Relaxed structures: Sr2Cu3O4Br2

In Sr2Cu3O4Br2, every Br atom was replaced by Cl or I. Each began in the structure of Sr2Cu3O4Br2, and the atoms and the lattice relaxed within its symmetry.

Sr2Cu3O4Br2 (I4/mmm), spin-polarized, relaxed in PW91 (SIESTA) (doubtful):
{"group": "I4/mmm", "cell": {"a": 5.527, "c": 13.571}, "sites": [["Br", "4d", 0, 0.5, 0.25], ["Cu", "2a", 0, 0, 0], ["Cu", "4c", 0, 0.5, 0], ["O", "8h", 0.2484, 0.2484, 0.5], ["Sr", "4e", 0, 0, 0.3689]]}

Sr2Cu3O4Cl2 (I4/mmm), spin-polarized, relaxed in PBEsol (VASP):
{"group": "I4/mmm", "cell": {"a": 5.42, "c": 12.671}, "sites": [["Cl", "4d", 0, 0.5, 0.25], ["Cu", "2a", 0, 0, 0], ["Cu", "4c", 0, 0.5, 0], ["O", "8h", 0.2486, 0.2486, 0.5], ["Sr", "4e", 0, 0, 0.3605]]}

Sr2Cu3O4Cl2 (I4/mmm), spin-polarized, relaxed in PW91 (SIESTA) (doubtful):
{"group": "I4/mmm", "cell": {"a": 5.497, "c": 12.861}, "sites": [["Cl", "4d", 0, 0.5, 0.25], ["Cu", "2a", 0, 0, 0], ["Cu", "4c", 0, 0.5, 0], ["O", "8h", 0.2472, 0.2472, 0.5], ["Sr", "4e", 0, 0, 0.3606]]}

Sr2Cu3O4I2 (I4/mmm), spin-polarized, relaxed in PBEsol (VASP):
{"group": "I4/mmm", "cell": {"a": 5.501, "c": 14.336}, "sites": [["Cu", "2a", 0, 0, 0], ["Cu", "4c", 0, 0.5, 0], ["I", "4d", 0, 0.5, 0.25], ["O", "8h", 0.2483, 0.2483, 0], ["Sr", "4e", 0, 0, 0.3795]]}

Sr2Cu3O4I2 (I4/mmm), spin-polarized, relaxed in PW91 (SIESTA):
{"group": "I4/mmm", "cell": {"a": 5.58, "c": 14.599}, "sites": [["Cu", "2a", 0, 0, 0], ["Cu", "4c", 0, 0.5, 0], ["I", "4d", 0, 0.5, 0.25], ["O", "8h", 0.2498, 0.2498, 0], ["Sr", "4e", 0, 0, 0.3795]]}

Sr2Cu3O4Cl2 (I4/mmm), held on the lattice of Sr2Cu3O4Br2, spin-polarized, relaxed in PBEsol (VASP):
{"group": "I4/mmm", "cell": {"a": 5.449, "c": 13.363}, "sites": [["Cl", "4d", 0, 0.5, 0.25], ["Cu", "2a", 0, 0, 0], ["Cu", "4c", 0, 0.5, 0], ["O", "8h", 0.2492, 0.2492, 0.5], ["Sr", "4e", 0, 0, 0.3648]]}

Sr2Cu3O4Cl2 (I4/mmm), held on the lattice of Sr2Cu3O4Br2, spin-polarized, relaxed in PW91 (SIESTA) (doubtful):
{"group": "I4/mmm", "cell": {"a": 5.527, "c": 13.568}, "sites": [["Cl", "4d", 0, 0.5, 0.25], ["Cu", "2a", 0, 0, 0], ["Cu", "4c", 0, 0.5, 0], ["O", "8h", 0.2478, 0.2478, 0.5], ["Sr", "4e", 0, 0, 0.3648]]}
